Computed properties of NbRhPtAg (I-4m2)

NbRhPtAg was modelled from NbRhPtCu (I-4m2) by replacing Cu by Ag.

The geometry is from r2SCAN (our DFT code, 500 eV cutoff) under symmetry constraints. Values from the hybrid HSE06 (our DFT code) follow a separate relaxation.

Computing times, on virtual CPUs of a shared Intel Xeon server
Method | k-points | One run
r2SCAN (our DFT code) | 12×12×12 | 1.9 min on 1 CPU
rMS-RPBEl (VASP) | 12×12×12 | not given
r2SCAN+SOC (our DFT code) | 12×12×12 | 2.5 min on 2 CPUs
HSE06 (our DFT code) | 10×10×10 | 66 s on 8 CPUs
One run is the wall time to compute the 4-atom cell from scratch, at fixed geometry with those k-points, plus any analysis of its bands, orbitals and charges, which differs between methods.

The plasma energy is the unscreened one, from the bands' slopes on the Fermi surface, which was sampled on a fine grid of its own, and not on the k-mesh. It is not the plasmon's energy, which is shifted by transitions between bands. Among metals that have been measured, Drude fits to optical data mostly come within 10% of such values for simple and noble metals. They are up to about 40% lower for transition metals and their compounds, and lower still for strongly correlated ones. The mean over directions is a root mean square. Spin-orbit coupling can matter with Pt: in tests on metals with 5d elements, it lowered the plasma energy by 5% typically and 17% at most. The resistivity is only the part that phonons cause in a perfect, ordered crystal, by the Boltzmann equation with harmonic phonons and no thermal expansion. In tests, half of 74 compounds measured 1.1 to 2 times r2SCAN's value, or 1.2 to 2.1 times PBEsol's, in part from their defects. A quarter measured more, carbides often several times as much, and a few about a third less than was computed. Spin-orbit coupling is left out, and can matter with Pt: in tests with Ta, W, Re, Ir and Pt, leaving it out put the resistivity 4 to 36% low. The mean over directions is the inverse of the mean conductivity, and is near a polycrystal's value. HSE06 tends to make a metal's bands too wide and its moments too large, so a GGA is often nearer to measurement.

{"space_group": "I-4m2 (No. 119)", "abc_angstrom": [4.051, 4.051, 7.613], "angles": [90, 90, 90], "sites": [["Ag", "2b", 0, 0, 0.5], ["Nb", "2a", 0, 0, 0], ["Rh", "2d", 0.5, 0, 0.25], ["Pt", "2c", 0, 0.5, 0.25]]}

Formation energy (eV/atom): r2SCAN gives −0.378, HSE06 gives −0.439
Volume per atom (Å³): r2SCAN gives 15.62, HSE06 gives 15.46
Resistivity from phonons at 300 K (mean over directions), in μΩ cm: r2SCAN gives 10.6
Drude plasma energy (mean over directions), in eV: r2SCAN gives 4.96

It has no band gap in r2SCAN. It has none in HSE06 either.

At 0 K, r2SCAN finds no imaginary vibration in a supercell of 500 atoms.